Relaxed structures: CaBePH

In CaBePH, every P atom was replaced by N, As or Sb. Each began in the structure of CaBePH, and the atoms and the lattice relaxed within its symmetry.

CaBePH (P3m1), relaxed in HSE06 (VASP):
{"group": "P3m1", "cell": {"a": 3.761, "c": 4.408}, "sites": [["Be", "1b", "1/3", "2/3", 0.4402], ["Ca", "1a", 0, 0, 0.9999], ["H", "1b", "1/3", "2/3", 0.106], ["P", "1c", "2/3", "1/3", 0.5406]]}

CaBePH (P3m1), relaxed in PBEsol (VASP):
{"group": "P3m1", "cell": {"a": 3.746, "c": 4.312}, "sites": [["Be", "1b", "1/3", "2/3", 0.4444], ["Ca", "1a", 0, 0, 0.0028], ["H", "1b", "1/3", "2/3", 0.0996], ["P", "1c", "2/3", "1/3", 0.5399]]}

CaBePH (P3m1), relaxed in PBEsol+D3(BJ) (GPAW):
{"group": "P3m1", "cell": {"a": 3.714, "c": 4.216}, "sites": [["Be", "1b", "1/3", "2/3", 0.4466], ["Ca", "1a", 0, 0, 0.005], ["H", "1b", "1/3", "2/3", 0.0949], ["P", "1c", "2/3", "1/3", 0.5403]]}

CaBePH (P3m1), relaxed in r2SCAN+SOC (VASP):
{"group": "P3m1", "cell": {"a": 3.77, "c": 4.418}, "sites": [["Be", "1b", "1/3", "2/3", 0.44], ["Ca", "1a", 0, 0, 0.9994], ["H", "1b", "1/3", "2/3", 0.1068], ["P", "1c", "2/3", "1/3", 0.5405]]}

CaBePH (P3m1), relaxed in HSEsol (VASP):
{"group": "P3m1", "cell": {"a": 3.742, "c": 4.348}, "sites": [["Be", "1b", "1/3", "2/3", 0.4418], ["Ca", "1a", 0, 0, 0.0018], ["H", "1b", "1/3", "2/3", 0.1023], ["P", "1c", "2/3", "1/3", 0.5408]]}

CaBeNH (P3m1), relaxed in PBEsol (VASP):
{"group": "P3m1", "cell": {"a": 3.16, "c": 4.647}, "sites": [["Be", "1b", "1/3", "2/3", 0.4645], ["Ca", "1a", 0, 0, 0.8972], ["H", "1b", "1/3", "2/3", 0.1475], ["N", "1c", "2/3", "1/3", 0.5775]]}

CaBeNH (P3m1), relaxed in r2SCAN (VASP):
{"group": "P3m1", "cell": {"a": 3.178, "c": 4.686}, "sites": [["Be", "1b", "1/3", "2/3", 0.4633], ["Ca", "1a", 0, 0, 0.8974], ["H", "1b", "1/3", "2/3", 0.1488], ["N", "1c", "2/3", "1/3", 0.5772]]}

CaBeNH (P3m1), relaxed in PBEsol+D3(BJ) (GPAW):
{"group": "P3m1", "cell": {"a": 3.147, "c": 4.505}, "sites": [["Be", "1b", "1/3", "2/3", 0.464], ["Ca", "1a", 0, 0, 0.9075], ["H", "1b", "1/3", "2/3", 0.1422], ["N", "1c", "2/3", "1/3", 0.573]]}

CaBeNH (P3m1), relaxed in r2SCAN+SOC (VASP):
{"group": "P3m1", "cell": {"a": 3.178, "c": 4.687}, "sites": [["Be", "1b", "1/3", "2/3", 0.4633], ["Ca", "1a", 0, 0, 0.8974], ["H", "1b", "1/3", "2/3", 0.1489], ["N", "1c", "2/3", "1/3", 0.5772]]}

CaBeNH (P3m1), relaxed in HSEsol (VASP):
{"group": "P3m1", "cell": {"a": 3.149, "c": 4.652}, "sites": [["Be", "1b", "1/3", "2/3", 0.4648], ["Ca", "1a", 0, 0, 0.8965], ["H", "1b", "1/3", "2/3", 0.1477], ["N", "1c", "2/3", "1/3", 0.5778]]}

CaBeAsH (P3m1), relaxed in HSE06 (VASP):
{"group": "P3m1", "cell": {"a": 3.868, "c": 4.491}, "sites": [["As", "1c", "2/3", "1/3", 0.5447], ["Be", "1b", "1/3", "2/3", 0.4315], ["Ca", "1a", 0, 0, 0.0058], ["H", "1b", "1/3", "2/3", 0.1047]]}

CaBeAsH (P3m1), relaxed in PBEsol (VASP):
{"group": "P3m1", "cell": {"a": 3.852, "c": 4.401}, "sites": [["As", "1c", "2/3", "1/3", 0.5456], ["Be", "1b", "1/3", "2/3", 0.4343], ["Ca", "1a", 0, 0, 0.0084], ["H", "1b", "1/3", "2/3", 0.0983]]}

CaBeAsH (P3m1), relaxed in PBEsol+D3(BJ) (GPAW):
{"group": "P3m1", "cell": {"a": 3.814, "c": 4.298}, "sites": [["As", "1c", "2/3", "1/3", 0.5467], ["Be", "1b", "1/3", "2/3", 0.4364], ["Ca", "1a", 0, 0, 0.0102], ["H", "1b", "1/3", "2/3", 0.0934]]}

CaBeAsH (P3m1), relaxed in r2SCAN+SOC (VASP):
{"group": "P3m1", "cell": {"a": 3.876, "c": 4.495}, "sites": [["As", "1c", "2/3", "1/3", 0.5452], ["Be", "1b", "1/3", "2/3", 0.4312], ["Ca", "1a", 0, 0, 0.0049], ["H", "1b", "1/3", "2/3", 0.1055]]}

CaBeAsH (P3m1), relaxed in HSEsol (VASP):
{"group": "P3m1", "cell": {"a": 3.843, "c": 4.429}, "sites": [["As", "1c", "2/3", "1/3", 0.5453], ["Be", "1b", "1/3", "2/3", 0.433], ["Ca", "1a", 0, 0, 0.0072], ["H", "1b", "1/3", "2/3", 0.1011]]}

CaBeSbH (P3m1), relaxed in HSE06 (VASP):
{"group": "P3m1", "cell": {"a": 4.11, "c": 4.722}, "sites": [["Be", "1b", "1/3", "2/3", 0.4088], ["Ca", "1a", 0, 0, 0.0267], ["H", "1b", "1/3", "2/3", 0.1005], ["Sb", "1c", "2/3", "1/3", 0.5506]]}

CaBeSbH (P3m1), relaxed in PBEsol (VASP):
{"group": "P3m1", "cell": {"a": 4.088, "c": 4.63}, "sites": [["Be", "1b", "1/3", "2/3", 0.4102], ["Ca", "1a", 0, 0, 0.0288], ["H", "1b", "1/3", "2/3", 0.0937], ["Sb", "1c", "2/3", "1/3", 0.554]]}

CaBeSbH (P3m1), relaxed in PBEsol+D3(BJ) (GPAW):
{"group": "P3m1", "cell": {"a": 4.037, "c": 4.511}, "sites": [["Be", "1b", "1/3", "2/3", 0.4129], ["Ca", "1a", 0, 0, 0.0288], ["H", "1b", "1/3", "2/3", 0.0889], ["Sb", "1c", "2/3", "1/3", 0.5561]]}

CaBeSbH (P3m1), relaxed in r2SCAN+SOC (VASP):
{"group": "P3m1", "cell": {"a": 4.126, "c": 4.726}, "sites": [["Be", "1b", "1/3", "2/3", 0.4084], ["Ca", "1a", 0, 0, 0.0256], ["H", "1b", "1/3", "2/3", 0.1013], ["Sb", "1c", "2/3", "1/3", 0.5515]]}

CaBeSbH (P3m1), relaxed in HSEsol (VASP):
{"group": "P3m1", "cell": {"a": 4.084, "c": 4.659}, "sites": [["Be", "1b", "1/3", "2/3", 0.4103], ["Ca", "1a", 0, 0, 0.0272], ["H", "1b", "1/3", "2/3", 0.0972], ["Sb", "1c", "2/3", "1/3", 0.5521]]}

CaBeAsH (P3m1), held on the lattice of CaBePH, relaxed in HSE06 (VASP):
{"group": "P3m1", "cell": {"a": 3.761, "c": 4.408}, "sites": [["As", "1c", "2/3", "1/3", 0.5455], ["Be", "1b", "1/3", "2/3", 0.4319], ["Ca", "1a", 0, 0, 0.0077], ["H", "1b", "1/3", "2/3", 0.1016]]}

CaBeAsH (P3m1), held on the lattice of CaBePH, relaxed in PBEsol (VASP):
{"group": "P3m1", "cell": {"a": 3.746, "c": 4.312}, "sites": [["As", "1c", "2/3", "1/3", 0.5466], ["Be", "1b", "1/3", "2/3", 0.4351], ["Ca", "1a", 0, 0, 0.0101], ["H", "1b", "1/3", "2/3", 0.0948]]}

CaBeAsH (P3m1), held on the lattice of CaBePH, relaxed in r2SCAN (VASP):
{"group": "P3m1", "cell": {"a": 3.77, "c": 4.418}, "sites": [["As", "1c", "2/3", "1/3", 0.5458], ["Be", "1b", "1/3", "2/3", 0.4316], ["Ca", "1a", 0, 0, 0.0066], ["H", "1b", "1/3", "2/3", 0.1027]]}

CaBeAsH (P3m1), held on the lattice of CaBePH, relaxed in PBEsol+D3(BJ) (GPAW):
{"group": "P3m1", "cell": {"a": 3.714, "c": 4.216}, "sites": [["As", "1c", "2/3", "1/3", 0.5476], ["Be", "1b", "1/3", "2/3", 0.4371], ["Ca", "1a", 0, 0, 0.0119], ["H", "1b", "1/3", "2/3", 0.0901]]}

CaBeAsH (P3m1), held on the lattice of CaBePH, relaxed in r2SCAN+SOC (VASP):
{"group": "P3m1", "cell": {"a": 3.77, "c": 4.418}, "sites": [["As", "1c", "2/3", "1/3", 0.5457], ["Be", "1b", "1/3", "2/3", 0.4317], ["Ca", "1a", 0, 0, 0.0068], ["H", "1b", "1/3", "2/3", 0.1025]]}

CaBeAsH (P3m1), held on the lattice of CaBePH, relaxed in HSEsol (VASP):
{"group": "P3m1", "cell": {"a": 3.742, "c": 4.349}, "sites": [["As", "1c", "2/3", "1/3", 0.5462], ["Be", "1b", "1/3", "2/3", 0.4335], ["Ca", "1a", 0, 0, 0.0089], ["H", "1b", "1/3", "2/3", 0.0981]]}
